Tetragonal SrMg5N2Sb2 from first principles

SrMg5N2Sb2 was modelled from Sr3NSb (Pm-3m) by replacing 83.3% of the Sr by Mg in an ordered pattern.

The geometry is from r2SCAN (VASP, 520 eV cutoff) under symmetry constraints. Values from the hybrid HSE06 (VASP) follow a separate relaxation.

Computing times, on virtual CPUs of a shared AMD EPYC server
Method | k-points | One run
r2SCAN (VASP) | 5×5×5 | 3.5 min on 1 CPU
MGGAC (VASP) | 5×5×5 | 4.1 min on 1 CPU
SCAN (VASP) | 5×5×5 | 2.8 min on 2 CPUs
B3PW91 (VASP) | 3×3×3 | 4.7 min on 4 CPUs
HSE06 (VASP) | 3×3×3 | 3.7 min on 16 CPUs
One run is the wall time to compute the 10-atom cell from scratch, at fixed geometry with those k-points, plus any analysis of its bands, orbitals and charges, which differs between methods. Semilocal runs correct the energies, forces and stresses of HSE06 (VASP) for a coarse k-mesh, and a single run's time leaves them out.

Spin-orbit coupling is left out of the properties listed below, though the crystal holds Sb. For the thermal conductivity, force constants were fitted to randomly displaced supercells, with k-meshes of their own, for the phonons' Boltzmann equation with three-phonon, four-phonon and isotope scattering. The crystal is perfect, ordered and at its 0 K volume, and conduction and scattering by electrons are left out. With r2SCAN or PBEsol, half of about 90 measured crystals came within a fifth and nine in ten within a factor of 2, not counting the softest and most anharmonic, for which no value is given. Heat that tunnels between modes is added, by Wigner's formula. Where no program gave Born charges under r2SCAN, PBEsol's were used, which in eleven tests changed a value by up to 4%. Where vibrations are sensitive to thermal motion, as here, PBEsol has typically come out a sixth too low. A random alloy can conduct several times less than an ordered one, and tens of times less if its masses differ widely. A learned potential lacks long-range dipole forces, and is typically 10 to 25% from DFT. The HSE06 k-mesh is coarse, which can put its gap about 0.1 eV off.

Method | Band gap (eV) | Formation energy (eV/atom) | Volume per atom (Å³) | Mean lattice thermal conductivity at 300 K (W/(m K))
r2SCAN | 0.61 | −0.755 | 18.33 | 3.90
HSE06 | 0.77 | −0.677 | 18.25 | n/a

In r2SCAN the gap is direct in this ordered cell; the valence edge is mainly Sb p; the conduction edge is mainly Sr d and Mg s. The hybrid B3PW91 in the program VASP disagrees on the band gap, giving 1.20 eV. LDA in the program Quantum ESPRESSO disagrees on the band gap, giving 0.19 eV.

At 0 K, r2SCAN finds no imaginary vibration at the zone centre.

The crystal is tetragonal (I4/mmm). Its primitive cell in POSCAR format:
SrMg5N2Sb2
1.0
4.4314 0 4.6681
0 4.4314 4.6681
-4.4314 0 4.6681
N Mg Sr Sb
2 5 1 2
Direct
0.2298 0.5 0.7298
0.7702 0.5 0.2702
0 0.5 0
0.5 0.5 0.5
0.5 0 0
0 0 0.5
0 0.5 0.5
0.5 0.5 0
0 0 0
0.5 0 0.5